Relaxed structures: PdSe2

In PdSe2, one Pd atom in 8 was replaced by Co, Cu or Ag. All runs used one cell of 24 atoms, in which the atoms and the lattice relaxed.

Ag substituting for Pd in PdSe2 (Pa-3), 1 in 8, relaxed in PBEsol (VASP):
{"group": "R-3", "cell": {"a": 8.763, "c": 21.394}, "sites": [["Ag", "3a", 0, 0, 0], ["Pd", "3b", 0, 0, 0.5], ["Pd", "9d", 0, 0.5, 0.5], ["Pd", "9e", 0, 0.5, 0], ["Se", "6c", 0, 0, 0.192], ["Se", "6c", 0, 0, 0.3064], ["Se", "18f", 0.0136, 0.2678, 0.067], ["Se", "18f", 0.0161, 0.256, 0.5649]]}
